Crystal record: ZrGeSiN4 (Imma)

ZrGeSiN4 was modelled from SnGeSiN4 (Imma; itself made from Ge3N4 by substitution) by replacing Sn by Zr.

Method
r2SCAN: meta-GGA DFT (our DFT code), gave the structure
HSE06: hybrid DFT (VASP), at the r2SCAN geometry
PBEsol: plane-wave DFT (our DFT code), relaxed for itself

Computing times, on virtual CPUs of a shared AMD EPYC server
Method | k-points | One run
r2SCAN (our DFT code) | 5×5×5 | 38 s on 1 CPU
PBEsol (our DFT code) | 5×5×5 | 22 s on 1 CPU
MS0 (VASP) | 5×5×5 | not given
HSE06 (VASP) | 3×3×3 | not given
M05 (VASP) | 3×3×3 | not given
One run is the wall time to compute the 14-atom cell from scratch, at fixed geometry with those k-points, plus any analysis of its bands, orbitals and charges, which differs between methods.

A machine-learned potential finds that this structure, once disturbed, distorts and gains at least 14 meV per atom.

Properties
Property | Method and value
Band gap (eV) | r2SCAN gives 0.84, HSE06 gives 1.60, PBEsol gives 0.33
Formation energy (eV/atom) | r2SCAN gives −0.693, PBEsol gives −0.677
Volume per atom (Å³) | r2SCAN gives 10.72, PBEsol gives 10.68
Bulk modulus (GPa) | PBEsol gives 224

In r2SCAN the gap is indirect; the valence edge is mainly N p; the conduction edge is mainly Zr d. M05 typically makes a semiconductor's gap 0.8 eV too wide. The hybrid M05 in the program VASP disagrees on the band gap, giving 2.44 eV.

Stability
At 0 K, PBEsol finds it unstable, with imaginary vibration at the zone centre (down to 142i cm⁻¹).

Structure
The crystal is orthorhombic (Imma). Its primitive cell in extended XYZ format, in Å:
14
Lattice="-2.9749 2.9848 4.2244 2.9749 -2.9848 4.2244 2.9749 2.9848 -4.2244" pbc="T T T"
N 2.975 0.065 2.04
N 4.417 1.492 -0.005
N 0 0.065 2.185
N 1.533 1.492 -0.005
N 2.975 2.92 2.04
N 1.442 1.492 4.229
N 0 2.92 2.185
N -1.442 1.492 4.229
Si 2.975 1.492 -0.995
Si 0 1.492 5.22
Ge -1.487 1.492 2.112
Ge 1.487 1.492 2.112
Zr 0 2.985 0
Zr 0 0 0